Relaxed structures: InGa3P4

Biaxial strain was applied to InGa3P4 in the (10-10) plane. Positive strain is tensile. The atoms and the rest of the lattice relaxed, so that the only stress is the imposed one.

InGa3P4 (P3m1), -1% biaxial strain in the (10-10) plane, relaxed in r2SCAN+rVV10 (VASP):
{"group": "Cm", "cell": {"a": 6.805, "b": 3.866, "c": 12.811, "beta": 90.01}, "sites": [["Ga", "2a", 0.167, 0.5, 0.7577], ["Ga", "2a", 0.1671, 0.5, 0.2423], ["Ga", "2a", 0.333, 0, 0.9997], ["In", "2a", 0.3333, 0, 0.4979], ["P", "2a", 0.1642, 0.5, 0.5758], ["P", "2a", 0.1648, 0.5, 0.0589], ["P", "2a", 0.3353, 0, 0.8164], ["P", "2a", 0.3353, 0, 0.3012]]}

InGa3P4 (P3m1), -1% biaxial strain in the (10-10) plane, relaxed in rev-vdW-DF2 (VASP):
{"group": "Cm", "cell": {"a": 6.856, "b": 3.895, "c": 12.907, "beta": 90.0}, "sites": [["Ga", "2a", 0.1672, 0.5, 0.2424], ["Ga", "2a", 0.1673, 0.5, 0.7576], ["Ga", "2a", 0.3327, 0, 0.0002], ["In", "2a", 0.3332, 0, 0.5021], ["P", "2a", 0.1641, 0.5, 0.4244], ["P", "2a", 0.1646, 0.5, 0.941], ["P", "2a", 0.3354, 0, 0.1836], ["P", "2a", 0.3355, 0, 0.6987]]}

InGa3P4 (P3m1), -2% biaxial strain in the (10-10) plane, relaxed in r2SCAN+rVV10 (VASP):
{"group": "Cm", "cell": {"a": 6.849, "b": 3.827, "c": 12.682, "beta": 90.01}, "sites": [["Ga", "2a", 0.1676, 0.5, 0.7581], ["Ga", "2a", 0.1679, 0.5, 0.2427], ["Ga", "2a", 0.3325, 0, 0.0001], ["In", "2a", 0.3329, 0, 0.4981], ["P", "2a", 0.1613, 0.5, 0.5755], ["P", "2a", 0.1626, 0.5, 0.0586], ["P", "2a", 0.3375, 0, 0.8161], ["P", "2a", 0.3377, 0, 0.3008]]}

InGa3P4 (P3m1), -2% biaxial strain in the (10-10) plane, relaxed in rev-vdW-DF2 (VASP):
{"group": "Cm", "cell": {"a": 6.899, "b": 3.856, "c": 12.777, "beta": 90.0}, "sites": [["Ga", "2a", 0.1679, 0.5, 0.7572], ["Ga", "2a", 0.1679, 0.5, 0.242], ["Ga", "2a", 0.3324, 0, 0.9999], ["In", "2a", 0.3327, 0, 0.5019], ["P", "2a", 0.1612, 0.5, 0.4246], ["P", "2a", 0.1627, 0.5, 0.9413], ["P", "2a", 0.3376, 0, 0.6991], ["P", "2a", 0.3376, 0, 0.1839]]}

InGa3P4 (P3m1), -3% biaxial strain in the (10-10) plane, relaxed in r2SCAN+rVV10 (VASP):
{"group": "Cm", "cell": {"a": 6.896, "b": 3.788, "c": 12.552, "beta": 90.01}, "sites": [["Ga", "2a", 0.1684, 0.5, 0.7584], ["Ga", "2a", 0.1687, 0.5, 0.243], ["Ga", "2a", 0.3319, 0, 0.0006], ["In", "2a", 0.3323, 0, 0.4983], ["P", "2a", 0.1581, 0.5, 0.5752], ["P", "2a", 0.1604, 0.5, 0.0583], ["P", "2a", 0.3399, 0, 0.8158], ["P", "2a", 0.3402, 0, 0.3004]]}

InGa3P4 (P3m1), -3% biaxial strain in the (10-10) plane, relaxed in rev-vdW-DF2 (VASP):
{"group": "Cm", "cell": {"a": 6.947, "b": 3.816, "c": 12.647, "beta": 90.01}, "sites": [["Ga", "2a", 0.1685, 0.5, 0.7584], ["Ga", "2a", 0.1689, 0.5, 0.2432], ["Ga", "2a", 0.3319, 0, 0.0005], ["In", "2a", 0.332, 0, 0.4983], ["P", "2a", 0.158, 0.5, 0.5751], ["P", "2a", 0.1605, 0.5, 0.0584], ["P", "2a", 0.34, 0, 0.8157], ["P", "2a", 0.3403, 0, 0.3005]]}

InGa3P4 (P3m1), -3% biaxial strain in the (10-10) plane, other dimensions held, relaxed in r2SCAN+rVV10 (VASP):
{"group": "Cm", "cell": {"a": 6.764, "b": 3.788, "c": 12.552, "beta": 90.0}, "sites": [["Ga", "2a", 0.1676, 0.5, 0.7584], ["Ga", "2a", 0.1677, 0.5, 0.2426], ["Ga", "2a", 0.333, 0, 0.0003], ["In", "2a", 0.3325, 0, 0.4975], ["P", "2a", 0.161, 0.5, 0.5759], ["P", "2a", 0.1631, 0.5, 0.0586], ["P", "2a", 0.3375, 0, 0.8162], ["P", "2a", 0.3376, 0, 0.3005]]}

InGa3P4 (P3m1), -3% biaxial strain in the (10-10) plane, other dimensions held, relaxed in rev-vdW-DF2 (VASP):
{"group": "Cm", "cell": {"a": 6.814, "b": 3.816, "c": 12.647, "beta": 90.0}, "sites": [["Ga", "2a", 0.1681, 0.5, 0.7583], ["Ga", "2a", 0.1682, 0.5, 0.2427], ["Ga", "2a", 0.3324, 0, 0.0002], ["In", "2a", 0.3321, 0, 0.4976], ["P", "2a", 0.1607, 0.5, 0.5758], ["P", "2a", 0.1625, 0.5, 0.0586], ["P", "2a", 0.338, 0, 0.8162], ["P", "2a", 0.338, 0, 0.3006]]}
